Relaxed structures: TlBiSe2

One point defect at a time was put into strained TlBiSe2: Tl-on-Se antisite; Tl vacancy; Bi-on-Tl antisite. The perfect cell has 28 atoms. Its lattice was held, and the atoms relaxed.

TlBiSe2 (R-3m), under +1.2% of biaxial strain in the (0001) plane (on the ordered crystal's own axes), relaxed in PBEsol (GPAW):
{"group": "R-3m", "cell": {"a": 4.291, "c": 21.772}, "sites": [["Bi", "3a", 0, 0, 0], ["Se", "6c", 0, 0, 0.2592], ["Tl", "3b", 0, 0, 0.5]]}

A neutral Tl-on-Se antisite in TlBiSe2 (R-3m), under +1.2% of biaxial strain in the (0001) plane (on the ordered crystal's own axes), 28-atom cell, relaxed in PBEsol (GPAW):
{"group": "R3", "cell": {"a": 11.354, "c": 21.772}, "sites": [["Bi", "3a", 0, 0, 0.7165], ["Bi", "9b", 0.0475, 0.2363, 0.3824], ["Bi", "9b", 0.1421, 0.7191, 0.7118], ["Se", "3a", 0, 0, 0.4576], ["Se", "9b", 0.0396, 0.2341, 0.1226], ["Se", "9b", 0.0471, 0.2347, 0.6418], ["Se", "9b", 0.1417, 0.713, 0.4584], ["Se", "9b", 0.1457, 0.7127, 0.9759], ["Tl", "3a", 0, 0, 0.2134], ["Tl", "3a", 0, 0, 0.9593], ["Tl", "9b", 0.0518, 0.2476, 0.8771], ["Tl", "9b", 0.1409, 0.7155, 0.2143]]}

A neutral Tl vacancy in TlBiSe2 (R-3m), under +1.2% of biaxial strain in the (0001) plane (on the ordered crystal's own axes), 28-atom cell, relaxed in PBEsol (GPAW):
{"group": "R-3", "cell": {"a": 11.354, "c": 21.772}, "sites": [["Bi", "3a", 0, 0, 0], ["Bi", "18f", 0.0421, 0.2364, 0.6664], ["Se", "6c", 0, 0, 0.2578], ["Se", "18f", 0.0481, 0.2374, 0.9248], ["Se", "18f", 0.0497, 0.241, 0.4077], ["Tl", "18f", 0.0499, 0.2439, 0.1661]]}

A neutral Bi-on-Tl antisite in TlBiSe2 (R-3m), under +1.2% of biaxial strain in the (0001) plane (on the ordered crystal's own axes), 28-atom cell, spin-polarized, relaxed in PBEsol (GPAW):
{"group": "R-3", "cell": {"a": 11.354, "c": 21.772}, "sites": [["Bi", "3a", 0, 0, 0], ["Bi", "3b", 0, 0, 0.5], ["Bi", "18f", 0.0474, 0.2384, 0.6667], ["Se", "6c", 0, 0, 0.2604], ["Se", "18f", 0.0391, 0.2208, 0.4112], ["Se", "18f", 0.0506, 0.2396, 0.926], ["Tl", "18f", 0.0485, 0.2365, 0.1675]]}
